Relaxed structures: Cs2SnI6

Biaxial strain was applied to Cs2SnI6 in the (110) plane. Positive strain is tensile. The atoms and the rest of the lattice relaxed, so that the only stress is the imposed one.

Cs2SnI6 (Fm-3m), -1% biaxial strain in the (110) plane, relaxed in PBE:
{"group": "Immm", "cell": {"a": 8.43, "b": 8.581, "c": 11.922}, "sites": [["Cs", "4j", 0, 0.5, 0.249], ["I", "4i", 0, 0, 0.2438], ["I", "8n", 0.2437, 0.2402, 0], ["Sn", "2a", 0, 0, 0]]}

Cs2SnI6 (Fm-3m), -0.5% biaxial strain in the (110) plane, relaxed in PBE:
{"group": "Immm", "cell": {"a": 8.473, "b": 8.547, "c": 11.983}, "sites": [["Cs", "4j", 0, 0.5, 0.2495], ["I", "4i", 0, 0, 0.2427], ["I", "8n", 0.2427, 0.241, 0], ["Sn", "2a", 0, 0, 0]]}

Cs2SnI6 (Fm-3m), +0.5% biaxial strain in the (110) plane, relaxed in PBE:
{"group": "Immm", "cell": {"a": 8.487, "b": 8.558, "c": 12.103}, "sites": [["Cs", "4j", 0, 0.5, 0.2496], ["I", "4i", 0, 0, 0.2407], ["I", "8n", 0.2423, 0.2407, 0], ["Sn", "2a", 0, 0, 0]]}

Cs2SnI6 (Fm-3m), +1% biaxial strain in the (110) plane, relaxed in PBE:
{"group": "Immm", "cell": {"a": 8.46, "b": 8.601, "c": 12.163}, "sites": [["Cs", "4j", 0, 0.5, 0.2493], ["I", "4i", 0, 0, 0.2397], ["I", "8n", 0.2429, 0.2396, 0], ["Sn", "2a", 0, 0, 0]]}

Cs2SnI6 (Fm-3m), +1% biaxial strain in the (110) plane, other dimensions held, relaxed in PBE:
{"group": "Immm", "cell": {"a": 8.516, "b": 8.601, "c": 12.163}, "sites": [["Cs", "4j", 0, 0.5, 0.2496], ["I", "4i", 0, 0, 0.2396], ["I", "8n", 0.2416, 0.2396, 0], ["Sn", "2a", 0, 0, 0]]}
